Relaxed structures: Li3Cu2O4

In Li3Cu2O4, a fraction x of the Cu atoms was replaced by Ag. Every composition used one cell of 9 atoms with 2 of these sites, and the atoms and the lattice relaxed.

Li3Cu2O4 (C2/m), spin-polarized, relaxed in PBEsol (VASP):
{"group": "C2/m", "cell": {"a": 9.914, "b": 2.764, "c": 7.165, "beta": 117.48}, "sites": [["Cu", "4i", 0.159, 0, 0.7695], ["Li", "2a", 0, 0, 0], ["Li", "4i", 0.138, 0.5, 0.3737], ["O", "4i", 0.064, 0.5, 0.8436], ["O", "4i", 0.2454, 0.5, 0.6806]]}

Li3Cu2O4 (C2/m), spin-polarized, relaxed in BEEF-vdW (VASP):
{"group": "C2/m", "cell": {"a": 10.259, "b": 2.796, "c": 7.289, "beta": 115.01}, "sites": [["Cu", "4i", 0.1404, 0, 0.7537], ["Li", "2a", 0, 0, 0], ["Li", "4i", 0.148, 0.5, 0.369], ["O", "4i", 0.0457, 0.5, 0.8313], ["O", "4i", 0.2294, 0.5, 0.6666]]}

Li3Cu2O4 (C2/m), spin-polarized, relaxed in r2SCAN (VASP):
{"group": "C2/m", "cell": {"a": 9.93, "b": 2.762, "c": 7.171, "beta": 118.27}, "sites": [["Cu", "4i", 0.1572, 0, 0.7686], ["Li", "2a", 0, 0, 0], ["Li", "4i", 0.1408, 0.5, 0.3716], ["O", "4i", 0.0635, 0.5, 0.8446], ["O", "4i", 0.2433, 0.5, 0.6791]]}

Li3Cu2O4 (C2/m), spin-polarized, relaxed in AM05 (SIESTA) (doubtful):
{"group": "C2/m", "cell": {"a": 9.851, "b": 2.802, "c": 7.187, "beta": 119.25}, "sites": [["Cu", "4i", 0.1752, 0, 0.7822], ["Li", "2a", 0, 0, 0], ["Li", "4i", 0.129, 0.5, 0.3801], ["O", "4i", 0.0769, 0.5, 0.8508], ["O", "4i", 0.2391, 0, 0.3084]]}

Li3CuAgO4 (Cm), spin-polarized, relaxed in AM05 (SIESTA):
{"group": "Cm", "cell": {"a": 10.203, "b": 2.902, "c": 7.304, "beta": 119.73}, "sites": [["Ag", "2a", 0.1676, 0, 0.7789], ["Cu", "2a", 0.334, 0.5, 0.2277], ["Li", "2a", 0.137, 0.5, 0.3698], ["Li", "2a", 0.3683, 0, 0.6167], ["Li", "2a", 0.4907, 0.5, 0.9968], ["O", "2a", 0.061, 0.5, 0.8598], ["O", "2a", 0.2485, 0, 0.3092], ["O", "2a", 0.2647, 0.5, 0.6795], ["O", "2a", 0.4281, 0, 0.1617]]}

Li3Ag2O4 (C2/m), unstable to distortion according to a learned potential, relaxed in BEEF-vdW (VASP):
{"group": "C2/m", "cell": {"a": 10.67, "b": 3.042, "c": 7.45, "beta": 119.37}, "sites": [["Ag", "4i", 0.1461, 0, 0.7583], ["Li", "2a", 0, 0, 0], ["Li", "4i", 0.1483, 0.5, 0.3678], ["O", "4i", 0.0466, 0.5, 0.8429], ["O", "4i", 0.2428, 0.5, 0.6677]]}

Li3Ag2O4 (C2/m), unstable to distortion according to a learned potential, relaxed in r2SCAN (VASP):
{"group": "C2/m", "cell": {"a": 10.441, "b": 3.011, "c": 7.294, "beta": 120.84}, "sites": [["Ag", "4i", 0.1537, 0, 0.7631], ["Li", "2a", 0, 0, 0], ["Li", "4i", 0.1455, 0.5, 0.3704], ["O", "4i", 0.0549, 0.5, 0.8442], ["O", "4i", 0.247, 0, 0.3205]]}

Li3Ag2O4 (C2/m), unstable to distortion according to a learned potential, relaxed in AM05 (SIESTA):
{"group": "C2/m", "cell": {"a": 10.398, "b": 3.052, "c": 7.357, "beta": 120.93}, "sites": [["Ag", "4i", 0.1665, 0, 0.7723], ["Li", "2a", 0, 0, 0], ["Li", "4i", 0.1376, 0.5, 0.3794], ["O", "4i", 0.0631, 0.5, 0.8452], ["O", "4i", 0.2328, 0, 0.3097]]}
